Relaxed structures: MoN

Shear strain was applied to MoN between [1-100] and [11-20]. The strain is the decrease of the right angle between them, in hundredths of a radian. Only the atoms relaxed in the strained cells.

MoN (P63/mmc), +2.25% shear strain between [1-100] and [11-20], relaxed in PBEsol (GPAW):
{"group": "P2_1/m", "cell": {"a": 2.799, "b": 5.64, "c": 2.827, "beta": 119.03}, "sites": [["Mo", "2a", 0, 0, 0], ["N", "2e", 0.3335, 0.25, 0.6619]]}

MoN (P63/mmc), +4.5% shear strain between [1-100] and [11-20], relaxed in PBEsol (GPAW):
{"group": "P2_1/m", "cell": {"a": 2.772, "b": 5.64, "c": 2.827, "beta": 118.05}, "sites": [["Mo", "2a", 0, 0, 0], ["N", "2e", 0.3337, 0.25, 0.6573]]}

MoN (P63/mmc), +6.75% shear strain between [1-100] and [11-20], relaxed in PBEsol (GPAW):
{"group": "P2_1/m", "cell": {"a": 2.744, "b": 5.64, "c": 2.828, "beta": 117.07}, "sites": [["Mo", "2a", 0, 0, 0], ["N", "2e", 0.3339, 0.25, 0.6524]]}
